Relaxed structures: Si2GeSn

In Si2GeSn, one Si atom in 16 (next to 1 Si and 3 Sn) was replaced by P or In. All runs used one cell of 32 atoms, in which the atoms and the lattice relaxed.

Si2GeSn (R-3m), relaxed in r2SCAN:
{"group": "R-3m", "cell": {"a": 4.09, "c": 40.209}, "sites": [["Ge", "6c", 0, 0, 0.0307], ["Si", "6c", 0, 0, 0.284], ["Si", "6c", 0, 0, 0.471], ["Sn", "6c", 0, 0, 0.2193]]}

Si2GeSn (R-3m), relaxed in PBEsol:
{"group": "R-3m", "cell": {"a": 4.081, "c": 40.104}, "sites": [["Ge", "6c", 0, 0, 0.0308], ["Si", "6c", 0, 0, 0.2841], ["Si", "6c", 0, 0, 0.4709], ["Sn", "6c", 0, 0, 0.2194]]}

Si2GeSn (R-3m), relaxed in HSE06:
{"group": "R-3m", "cell": {"a": 4.088, "c": 40.19}, "sites": [["Ge", "6c", 0, 0, 0.0308], ["Si", "6c", 0, 0, 0.2839], ["Si", "6c", 0, 0, 0.4709], ["Sn", "6c", 0, 0, 0.2192]]}

Si2GeSn (R-3m), relaxed in HSEsol:
{"group": "R-3m", "cell": {"a": 4.058, "c": 39.908}, "sites": [["Ge", "6c", 0, 0, 0.0307], ["Si", "6c", 0, 0, 0.284], ["Si", "6c", 0, 0, 0.4709], ["Sn", "6c", 0, 0, 0.2193]]}

P substituting for Si (next to 1 Si and 3 Sn) in Si2GeSn (R-3m), 1 in 16, relaxed in r2SCAN:
{"group": "R3m", "cell": {"a": 8.177, "c": 40.133}, "sites": [["Ge", "3a", 0, 0, 0.4689], ["Ge", "3a", 0, 0, 0.5311], ["Ge", "9b", 0.1668, 0.3335, 0.8024], ["Ge", "9b", 0.1669, 0.3337, 0.864], ["P", "3a", 0, 0, 0.9708], ["Si", "3a", 0, 0, 0.0281], ["Si", "3a", 0, 0, 0.2154], ["Si", "3a", 0, 0, 0.7846], ["Si", "9b", 0.0015, 0.5007, 0.7843], ["Si", "9b", 0.0035, 0.5018, 0.9717], ["Si", "9b", 0.1667, 0.3335, 0.363], ["Si", "9b", 0.1675, 0.335, 0.5487], ["Sn", "3a", 0, 0, 0.28], ["Sn", "3a", 0, 0, 0.7199], ["Sn", "9b", 0.0012, 0.5006, 0.7194], ["Sn", "9b", 0.0065, 0.5033, 0.2802]]}

P substituting for Si (next to 1 Si and 3 Sn) in Si2GeSn (R-3m), 1 in 16, relaxed in PBEsol:
{"group": "R3m", "cell": {"a": 8.157, "c": 40.033}, "sites": [["Ge", "3a", 0, 0, 0.0311], ["Ge", "3a", 0, 0, 0.9688], ["Ge", "9b", 0.1667, 0.3335, 0.3024], ["Ge", "9b", 0.1668, 0.3337, 0.364], ["P", "3a", 0, 0, 0.4706], ["Si", "3a", 0, 0, 0.2847], ["Si", "3a", 0, 0, 0.5279], ["Si", "3a", 0, 0, 0.7153], ["Si", "9b", 0.0016, 0.5008, 0.2843], ["Si", "9b", 0.0039, 0.5019, 0.4717], ["Si", "9b", 0.1667, 0.3334, 0.8631], ["Si", "9b", 0.1675, 0.335, 0.0487], ["Sn", "3a", 0, 0, 0.22], ["Sn", "3a", 0, 0, 0.7799], ["Sn", "9b", 0.0015, 0.5008, 0.2195], ["Sn", "9b", 0.0065, 0.5033, 0.7802]]}

P substituting for Si (next to 1 Si and 3 Sn) in Si2GeSn (R-3m), 1 in 16, relaxed in HSE06:
{"group": "R3m", "cell": {"a": 8.174, "c": 40.104}, "sites": [["Ge", "3a", 0, 0, 0.4689], ["Ge", "3a", 0, 0, 0.5312], ["Ge", "9b", 0.0002, 0.5001, 0.5309], ["Ge", "9b", 0.0003, 0.5002, 0.4693], ["P", "3a", 0, 0, 0.0294], ["Si", "3a", 0, 0, 0.2155], ["Si", "3a", 0, 0, 0.7845], ["Si", "3a", 0, 0, 0.972], ["Si", "9b", 0.0001, 0.5, 0.9703], ["Si", "9b", 0.0016, 0.5008, 0.7844], ["Si", "9b", 0.1674, 0.3348, 0.5492], ["Si", "9b", 0.1684, 0.3368, 0.3617], ["Sn", "3a", 0, 0, 0.2802], ["Sn", "3a", 0, 0, 0.7199], ["Sn", "9b", 0.1673, 0.3347, 0.614], ["Sn", "9b", 0.17, 0.3399, 0.053]]}

P substituting for Si (next to 1 Si and 3 Sn) in Si2GeSn (R-3m), 1 in 16, relaxed in HSEsol:
{"group": "R3m", "cell": {"a": 8.112, "c": 39.79}, "sites": [["Ge", "3a", 0, 0, 0.0311], ["Ge", "3a", 0, 0, 0.9688], ["Ge", "9b", 0.1667, 0.3335, 0.3025], ["Ge", "9b", 0.1669, 0.3337, 0.364], ["P", "3a", 0, 0, 0.4704], ["Si", "3a", 0, 0, 0.2846], ["Si", "3a", 0, 0, 0.5279], ["Si", "3a", 0, 0, 0.7153], ["Si", "9b", 0.0016, 0.5008, 0.2843], ["Si", "9b", 0.0037, 0.5019, 0.4716], ["Si", "9b", 0.1667, 0.3334, 0.8631], ["Si", "9b", 0.1675, 0.335, 0.0487], ["Sn", "3a", 0, 0, 0.22], ["Sn", "3a", 0, 0, 0.7799], ["Sn", "9b", 0.0015, 0.5008, 0.2195], ["Sn", "9b", 0.0065, 0.5032, 0.7802]]}

In substituting for Si (next to 1 Si and 3 Sn) in Si2GeSn (R-3m), 1 in 16, relaxed in r2SCAN:
{"group": "R3m", "cell": {"a": 8.185, "c": 40.759}, "sites": [["Ge", "3a", 0, 0, 0.4704], ["Ge", "3a", 0, 0, 0.5301], ["Ge", "9b", 0.0001, 0.5001, 0.4698], ["Ge", "9b", 0.0003, 0.5001, 0.5308], ["In", "3a", 0, 0, 0.0256], ["Si", "3a", 0, 0, 0.2162], ["Si", "3a", 0, 0, 0.7842], ["Si", "3a", 0, 0, 0.9647], ["Si", "9b", 0.0006, 0.5003, 0.9715], ["Si", "9b", 0.0009, 0.5005, 0.0292], ["Si", "9b", 0.0038, 0.5019, 0.2155], ["Si", "9b", 0.1682, 0.3364, 0.1184], ["Sn", "3a", 0, 0, 0.2806], ["Sn", "3a", 0, 0, 0.7198], ["Sn", "9b", 0.0064, 0.5032, 0.2793], ["Sn", "9b", 0.1714, 0.3428, 0.0549]]}

In substituting for Si (next to 1 Si and 3 Sn) in Si2GeSn (R-3m), 1 in 16, relaxed in PBEsol:
{"group": "R3m", "cell": {"a": 8.166, "c": 40.649}, "sites": [["Ge", "3a", 0, 0, 0.47], ["Ge", "3a", 0, 0, 0.5298], ["Ge", "9b", 0.1668, 0.3335, 0.8636], ["Ge", "9b", 0.1669, 0.3337, 0.8024], ["In", "3a", 0, 0, 0.9748], ["Si", "3a", 0, 0, 0.0357], ["Si", "3a", 0, 0, 0.2157], ["Si", "3a", 0, 0, 0.7839], ["Si", "9b", 0.0027, 0.5013, 0.2148], ["Si", "9b", 0.1671, 0.3342, 0.3618], ["Si", "9b", 0.1672, 0.3343, 0.3041], ["Si", "9b", 0.1687, 0.3374, 0.1179], ["Sn", "3a", 0, 0, 0.2801], ["Sn", "3a", 0, 0, 0.7195], ["Sn", "9b", 0.0086, 0.5043, 0.2782], ["Sn", "9b", 0.1703, 0.3406, 0.0541]]}

In substituting for Si (next to 1 Si and 3 Sn) in Si2GeSn (R-3m), 1 in 16, relaxed in HSE06:
{"group": "R3m", "cell": {"a": 8.181, "c": 40.741}, "sites": [["Ge", "3a", 0, 0, 0.0301], ["Ge", "3a", 0, 0, 0.9704], ["Ge", "9b", 0.0001, 0.5001, 0.9697], ["Ge", "9b", 0.0003, 0.5001, 0.0309], ["In", "3a", 0, 0, 0.5255], ["Si", "3a", 0, 0, 0.2841], ["Si", "3a", 0, 0, 0.4646], ["Si", "3a", 0, 0, 0.7163], ["Si", "9b", 0.0006, 0.5003, 0.4714], ["Si", "9b", 0.0006, 0.5003, 0.5292], ["Si", "9b", 0.0038, 0.5019, 0.7157], ["Si", "9b", 0.1681, 0.3363, 0.6183], ["Sn", "3a", 0, 0, 0.2197], ["Sn", "3a", 0, 0, 0.7807], ["Sn", "9b", 0.0063, 0.5032, 0.7794], ["Sn", "9b", 0.1717, 0.3433, 0.5549]]}

In substituting for Si (next to 1 Si and 3 Sn) in Si2GeSn (R-3m), 1 in 16, relaxed in HSEsol:
{"group": "R3m", "cell": {"a": 8.117, "c": 40.46}, "sites": [["Ge", "3a", 0, 0, 0.0296], ["Ge", "3a", 0, 0, 0.97], ["Ge", "9b", 0.1668, 0.3335, 0.3635], ["Ge", "9b", 0.1668, 0.3336, 0.3025], ["In", "3a", 0, 0, 0.4745], ["Si", "3a", 0, 0, 0.2838], ["Si", "3a", 0, 0, 0.5354], ["Si", "3a", 0, 0, 0.7158], ["Si", "9b", 0.0027, 0.5013, 0.7149], ["Si", "9b", 0.1669, 0.3339, 0.8041], ["Si", "9b", 0.167, 0.334, 0.862], ["Si", "9b", 0.1686, 0.3371, 0.6178], ["Sn", "3a", 0, 0, 0.2195], ["Sn", "3a", 0, 0, 0.7801], ["Sn", "9b", 0.0096, 0.5048, 0.7783], ["Sn", "9b", 0.17, 0.3399, 0.5541]]}
